Relaxed structures: HfPt2Se5Te

Biaxial strain was applied to HfPt2Se5Te in the (0001) plane. Positive strain is tensile. The atoms and the rest of the lattice relaxed, so that the only stress is the imposed one.

HfPt2Se5Te (P3m1), relaxed in r2SCAN+D3(BJ) (our DFT code):
{"group": "P3m1", "cell": {"a": 3.776, "c": 17.216}, "sites": [["Hf", "1a", 0, 0, 0.6646], ["Pt", "1a", 0, 0, 0.0038], ["Pt", "1a", 0, 0, 0.3293], ["Se", "1b", "1/3", "2/3", 0.4037], ["Se", "1b", "1/3", "2/3", 0.7542], ["Se", "1c", "2/3", "1/3", 0.2559], ["Se", "1c", "2/3", "1/3", 0.5744], ["Se", "1c", "2/3", "1/3", 0.9265], ["Te", "1b", "1/3", "2/3", 0.0876]]}

HfPt2Se5Te (P3m1), relaxed in rVV10 (our DFT code):
{"group": "P3m1", "cell": {"a": 3.856, "c": 16.994}, "sites": [["Hf", "1a", 0, 0, 0.6646], ["Pt", "1a", 0, 0, 0.0042], ["Pt", "1a", 0, 0, 0.3289], ["Se", "1b", "1/3", "2/3", 0.4059], ["Se", "1b", "1/3", "2/3", 0.7565], ["Se", "1c", "2/3", "1/3", 0.2528], ["Se", "1c", "2/3", "1/3", 0.5721], ["Se", "1c", "2/3", "1/3", 0.9244], ["Te", "1b", "1/3", "2/3", 0.0907]]}

HfPt2Se5Te (P3m1), relaxed in vdW-DF3-opt2 (Quantum ESPRESSO):
{"group": "P3m1", "cell": {"a": 3.804, "c": 16.596}, "sites": [["Hf", "1a", 0, 0, 0.6643], ["Pt", "1a", 0, 0, 0.0065], ["Pt", "1a", 0, 0, 0.326], ["Se", "1b", "1/3", "2/3", 0.4036], ["Se", "1b", "1/3", "2/3", 0.7575], ["Se", "1c", "2/3", "1/3", 0.2499], ["Se", "1c", "2/3", "1/3", 0.5705], ["Se", "1c", "2/3", "1/3", 0.9266], ["Te", "1b", "1/3", "2/3", 0.095]]}

HfPt2Se5Te (P3m1), -0.8% biaxial strain in the (0001) plane, relaxed in r2SCAN+D3(BJ) (our DFT code):
{"group": "P3m1", "cell": {"a": 3.746, "c": 17.443}, "sites": [["Hf", "1a", 0, 0, 0.6647], ["Pt", "1a", 0, 0, 0.0018], ["Pt", "1a", 0, 0, 0.3312], ["Se", "1b", "1/3", "2/3", 0.4054], ["Se", "1b", "1/3", "2/3", 0.7539], ["Se", "1c", "2/3", "1/3", 0.2577], ["Se", "1c", "2/3", "1/3", 0.5749], ["Se", "1c", "2/3", "1/3", 0.9247], ["Te", "1b", "1/3", "2/3", 0.0857]]}

HfPt2Se5Te (P3m1), -0.8% biaxial strain in the (0001) plane, relaxed in rVV10 (our DFT code):
{"group": "P3m1", "cell": {"a": 3.825, "c": 17.19}, "sites": [["Hf", "1a", 0, 0, 0.6646], ["Pt", "1a", 0, 0, 0.003], ["Pt", "1a", 0, 0, 0.3299], ["Se", "1b", "1/3", "2/3", 0.407], ["Se", "1b", "1/3", "2/3", 0.7562], ["Se", "1c", "2/3", "1/3", 0.2538], ["Se", "1c", "2/3", "1/3", 0.5725], ["Se", "1c", "2/3", "1/3", 0.9232], ["Te", "1b", "1/3", "2/3", 0.0897]]}

HfPt2Se5Te (P3m1), -0.8% biaxial strain in the (0001) plane, relaxed in vdW-DF3-opt2 (Quantum ESPRESSO):
{"group": "P3m1", "cell": {"a": 3.773, "c": 16.787}, "sites": [["Hf", "1a", 0, 0, 0.6645], ["Pt", "1a", 0, 0, 0.005], ["Pt", "1a", 0, 0, 0.3272], ["Se", "1b", "1/3", "2/3", 0.4049], ["Se", "1b", "1/3", "2/3", 0.7575], ["Se", "1c", "2/3", "1/3", 0.2509], ["Se", "1c", "2/3", "1/3", 0.571], ["Se", "1c", "2/3", "1/3", 0.9252], ["Te", "1b", "1/3", "2/3", 0.0938]]}

HfPt2Se5Te (P3m1), -1.6% biaxial strain in the (0001) plane, relaxed in r2SCAN+D3(BJ) (our DFT code):
{"group": "P3m1", "cell": {"a": 3.716, "c": 17.655}, "sites": [["Hf", "1a", 0, 0, 0.6648], ["Pt", "1a", 0, 0, 0], ["Pt", "1a", 0, 0, 0.3329], ["Se", "1b", "1/3", "2/3", 0.407], ["Se", "1b", "1/3", "2/3", 0.7536], ["Se", "1c", "2/3", "1/3", 0.2592], ["Se", "1c", "2/3", "1/3", 0.5754], ["Se", "1c", "2/3", "1/3", 0.923], ["Te", "1b", "1/3", "2/3", 0.0842]]}

HfPt2Se5Te (P3m1), -1.6% biaxial strain in the (0001) plane, relaxed in rVV10 (our DFT code):
{"group": "P3m1", "cell": {"a": 3.795, "c": 17.388}, "sites": [["Hf", "1a", 0, 0, 0.6647], ["Pt", "1a", 0, 0, 0.0015], ["Pt", "1a", 0, 0, 0.3313], ["Se", "1b", "1/3", "2/3", 0.4083], ["Se", "1b", "1/3", "2/3", 0.756], ["Se", "1c", "2/3", "1/3", 0.255], ["Se", "1c", "2/3", "1/3", 0.5728], ["Se", "1c", "2/3", "1/3", 0.9219], ["Te", "1b", "1/3", "2/3", 0.0886]]}

HfPt2Se5Te (P3m1), -1.6% biaxial strain in the (0001) plane, relaxed in vdW-DF3-opt2 (Quantum ESPRESSO):
{"group": "P3m1", "cell": {"a": 3.743, "c": 17.012}, "sites": [["Hf", "1a", 0, 0, 0.6645], ["Pt", "1a", 0, 0, 0.003], ["Pt", "1a", 0, 0, 0.3292], ["Se", "1b", "1/3", "2/3", 0.4067], ["Se", "1b", "1/3", "2/3", 0.757], ["Se", "1c", "2/3", "1/3", 0.2529], ["Se", "1c", "2/3", "1/3", 0.5714], ["Se", "1c", "2/3", "1/3", 0.9233], ["Te", "1b", "1/3", "2/3", 0.092]]}

HfPt2Se5Te (P3m1), -2.4% biaxial strain in the (0001) plane, relaxed in r2SCAN+D3(BJ) (our DFT code):
{"group": "P3m1", "cell": {"a": 3.686, "c": 17.852}, "sites": [["Hf", "1a", 0, 0, 0.6648], ["Pt", "1a", 0, 0, 0.3344], ["Pt", "1a", 0, 0, 0.9984], ["Se", "1b", "1/3", "2/3", 0.4085], ["Se", "1b", "1/3", "2/3", 0.7534], ["Se", "1c", "2/3", "1/3", 0.2605], ["Se", "1c", "2/3", "1/3", 0.5756], ["Se", "1c", "2/3", "1/3", 0.9215], ["Te", "1b", "1/3", "2/3", 0.0829]]}

HfPt2Se5Te (P3m1), -2.4% biaxial strain in the (0001) plane, relaxed in rVV10 (our DFT code):
{"group": "P3m1", "cell": {"a": 3.764, "c": 17.606}, "sites": [["Hf", "1a", 0, 0, 0.6647], ["Pt", "1a", 0, 0, 0.3328], ["Pt", "1a", 0, 0, 0.9998], ["Se", "1b", "1/3", "2/3", 0.4097], ["Se", "1b", "1/3", "2/3", 0.7557], ["Se", "1c", "2/3", "1/3", 0.2564], ["Se", "1c", "2/3", "1/3", 0.5733], ["Se", "1c", "2/3", "1/3", 0.9204], ["Te", "1b", "1/3", "2/3", 0.0872]]}

HfPt2Se5Te (P3m1), -2.4% biaxial strain in the (0001) plane, relaxed in vdW-DF3-opt2 (Quantum ESPRESSO):
{"group": "P3m1", "cell": {"a": 3.712, "c": 17.284}, "sites": [["Hf", "1a", 0, 0, 0.6648], ["Pt", "1a", 0, 0, 0.3323], ["Pt", "1a", 0, 0, 0.9994], ["Se", "1b", "1/3", "2/3", 0.4093], ["Se", "1b", "1/3", "2/3", 0.7567], ["Se", "1c", "2/3", "1/3", 0.2559], ["Se", "1c", "2/3", "1/3", 0.5725], ["Se", "1c", "2/3", "1/3", 0.9203], ["Te", "1b", "1/3", "2/3", 0.0887]]}

HfPt2Se5Te (P3m1), -2.4% biaxial strain in the (0001) plane, other dimensions held, relaxed in r2SCAN+D3(BJ) (our DFT code):
{"group": "P3m1", "cell": {"a": 3.686, "c": 17.219}, "sites": [["Hf", "1a", 0, 0, 0.6648], ["Pt", "1a", 0, 0, 0.0005], ["Pt", "1a", 0, 0, 0.3323], ["Se", "1b", "1/3", "2/3", 0.4089], ["Se", "1b", "1/3", "2/3", 0.7563], ["Se", "1c", "2/3", "1/3", 0.2562], ["Se", "1c", "2/3", "1/3", 0.5726], ["Se", "1c", "2/3", "1/3", 0.921], ["Te", "1b", "1/3", "2/3", 0.0874]]}

HfPt2Se5Te (P3m1), -2.4% biaxial strain in the (0001) plane, other dimensions held, relaxed in rVV10 (our DFT code):
{"group": "P3m1", "cell": {"a": 3.764, "c": 16.995}, "sites": [["Hf", "1a", 0, 0, 0.6648], ["Pt", "1a", 0, 0, 0.0014], ["Pt", "1a", 0, 0, 0.3312], ["Se", "1b", "1/3", "2/3", 0.4105], ["Se", "1b", "1/3", "2/3", 0.7586], ["Se", "1c", "2/3", "1/3", 0.2527], ["Se", "1c", "2/3", "1/3", 0.5704], ["Se", "1c", "2/3", "1/3", 0.9195], ["Te", "1b", "1/3", "2/3", 0.091]]}

HfPt2Se5Te (P3m1), -2.4% biaxial strain in the (0001) plane, other dimensions held, relaxed in vdW-DF3-opt2 (Quantum ESPRESSO):
{"group": "P3m1", "cell": {"a": 3.712, "c": 16.597}, "sites": [["Hf", "1a", 0, 0, 0.6646], ["Pt", "1a", 0, 0, 0.0027], ["Pt", "1a", 0, 0, 0.3291], ["Se", "1b", "1/3", "2/3", 0.4092], ["Se", "1b", "1/3", "2/3", 0.76], ["Se", "1c", "2/3", "1/3", 0.2503], ["Se", "1c", "2/3", "1/3", 0.5687], ["Se", "1c", "2/3", "1/3", 0.9206], ["Te", "1b", "1/3", "2/3", 0.0947]]}
